Relaxed structures: Ti6NbBi

In Ti6NbBi, one Bi atom in 4 was replaced by Ag, Sb or Pb. All runs used one cell of 32 atoms, in which the atoms and the lattice relaxed.

Ag substituting for Bi in Ti6NbBi (Amm2), 1 in 4, relaxed in r2SCAN:
{"group": "Cmm2", "cell": {"a": 8.99, "b": 13.453, "c": 9.437}, "sites": [["Ag", "2b", 0, 0.5, 0.732], ["Bi", "2a", 0, 0, 0.7299], ["Bi", "4e", 0, 0.2558, 0.2289], ["Nb", "4c", 0.25, 0.25, 0.9796], ["Nb", "4d", 0.2491, 0.5, 0.4778], ["Ti", "2a", 0, 0, 0.2042], ["Ti", "2b", 0, 0.5, 0.2112], ["Ti", "4c", 0.25, 0.25, 0.5005], ["Ti", "4d", 0.2475, 0, 0.9997], ["Ti", "4e", 0, 0.118, 0.4714], ["Ti", "4e", 0, 0.1334, 0.9725], ["Ti", "4e", 0, 0.2472, 0.7071], ["Ti", "4e", 0, 0.3764, 0.9652], ["Ti", "4e", 0, 0.3851, 0.4854], ["Ti", "8f", 0.242, 0.3643, 0.7367], ["Ti", "8f", 0.2453, 0.1124, 0.2383]]}

Ag substituting for Bi in Ti6NbBi (Amm2), 1 in 4, relaxed in PBEsol:
{"group": "Cmm2", "cell": {"a": 8.884, "b": 13.347, "c": 9.328}, "sites": [["Ag", "2b", 0, 0.5, 0.7322], ["Bi", "2a", 0, 0, 0.73], ["Bi", "4e", 0, 0.2555, 0.2293], ["Nb", "4c", 0.25, 0.25, 0.98], ["Nb", "4d", 0.249, 0.5, 0.4791], ["Ti", "2a", 0, 0, 0.2053], ["Ti", "2b", 0, 0.5, 0.2114], ["Ti", "4c", 0.25, 0.25, 0.4986], ["Ti", "4d", 0.2494, 0, 0.9977], ["Ti", "4e", 0, 0.1185, 0.472], ["Ti", "4e", 0, 0.1323, 0.9729], ["Ti", "4e", 0, 0.247, 0.7078], ["Ti", "4e", 0, 0.3751, 0.9648], ["Ti", "4e", 0, 0.3848, 0.4853], ["Ti", "8f", 0.2424, 0.364, 0.7366], ["Ti", "8f", 0.2457, 0.112, 0.2382]]}

Sb substituting for Bi in Ti6NbBi (Amm2), 1 in 4, relaxed in r2SCAN:
{"group": "Cmm2", "cell": {"a": 9.075, "b": 13.39, "c": 9.456}, "sites": [["Bi", "2a", 0, 0, 0.7283], ["Bi", "4e", 0, 0.2517, 0.2272], ["Nb", "4c", 0.25, 0.25, 0.9804], ["Nb", "4d", 0.2491, 0.5, 0.4822], ["Sb", "2b", 0, 0.5, 0.7248], ["Ti", "2a", 0, 0, 0.2065], ["Ti", "2b", 0, 0.5, 0.207], ["Ti", "4c", 0.25, 0.25, 0.5015], ["Ti", "4d", 0.2496, 0.5, 0.0009], ["Ti", "4e", 0, 0.1187, 0.4715], ["Ti", "4e", 0, 0.132, 0.9723], ["Ti", "4e", 0, 0.2497, 0.7069], ["Ti", "4e", 0, 0.371, 0.9676], ["Ti", "4e", 0, 0.3822, 0.4743], ["Ti", "8f", 0.2468, 0.3623, 0.7396], ["Ti", "8f", 0.2488, 0.111, 0.2397]]}

Sb substituting for Bi in Ti6NbBi (Amm2), 1 in 4, relaxed in PBEsol:
{"group": "Cmm2", "cell": {"a": 8.93, "b": 13.357, "c": 9.335}, "sites": [["Bi", "2a", 0, 0, 0.7298], ["Bi", "4e", 0, 0.2517, 0.2289], ["Nb", "4c", 0.25, 0.25, 0.9814], ["Nb", "4d", 0.2487, 0.5, 0.4834], ["Sb", "2b", 0, 0.5, 0.7271], ["Ti", "2a", 0, 0, 0.2063], ["Ti", "2b", 0, 0.5, 0.2074], ["Ti", "4c", 0.25, 0.25, 0.4984], ["Ti", "4d", 0.2484, 0.5, 0.9971], ["Ti", "4e", 0, 0.1184, 0.4722], ["Ti", "4e", 0, 0.1317, 0.9733], ["Ti", "4e", 0, 0.2492, 0.707], ["Ti", "4e", 0, 0.3701, 0.9684], ["Ti", "4e", 0, 0.3822, 0.4754], ["Ti", "8f", 0.2466, 0.3618, 0.7391], ["Ti", "8f", 0.2488, 0.1104, 0.239]]}

Pb substituting for Bi in Ti6NbBi (Amm2), 1 in 4, relaxed in r2SCAN:
{"group": "Cmm2", "cell": {"a": 9.029, "b": 13.502, "c": 9.475}, "sites": [["Bi", "2a", 0, 0, 0.7285], ["Bi", "4e", 0, 0.2509, 0.2285], ["Nb", "4c", 0.25, 0.25, 0.9811], ["Nb", "4d", 0.2499, 0, 0.4803], ["Pb", "2b", 0, 0.5, 0.7294], ["Ti", "2a", 0, 0, 0.2055], ["Ti", "2b", 0, 0.5, 0.2069], ["Ti", "4c", 0.25, 0.25, 0.501], ["Ti", "4d", 0.25, 0, 0.0001], ["Ti", "4e", 0, 0.1187, 0.4721], ["Ti", "4e", 0, 0.132, 0.972], ["Ti", "4e", 0, 0.2507, 0.7059], ["Ti", "4e", 0, 0.3693, 0.9718], ["Ti", "4e", 0, 0.3825, 0.4733], ["Ti", "8f", 0.2491, 0.1109, 0.2387], ["Ti", "8f", 0.2499, 0.361, 0.739]]}

Pb substituting for Bi in Ti6NbBi (Amm2), 1 in 4, relaxed in PBEsol:
{"group": "Cmm2", "cell": {"a": 8.893, "b": 13.445, "c": 9.364}, "sites": [["Bi", "2a", 0, 0, 0.7296], ["Bi", "4e", 0, 0.2508, 0.2297], ["Nb", "4c", 0.25, 0.25, 0.9821], ["Nb", "4d", 0.25, 0.5, 0.4814], ["Pb", "2b", 0, 0.5, 0.7305], ["Ti", "2a", 0, 0, 0.2059], ["Ti", "2b", 0, 0.5, 0.2072], ["Ti", "4c", 0.25, 0.25, 0.4981], ["Ti", "4d", 0.2497, 0.5, 0.9973], ["Ti", "4e", 0, 0.1185, 0.4727], ["Ti", "4e", 0, 0.1319, 0.9726], ["Ti", "4e", 0, 0.2506, 0.7063], ["Ti", "4e", 0, 0.3691, 0.9724], ["Ti", "4e", 0, 0.3824, 0.4739], ["Ti", "8f", 0.2492, 0.1105, 0.2383], ["Ti", "8f", 0.2499, 0.3606, 0.7385]]}
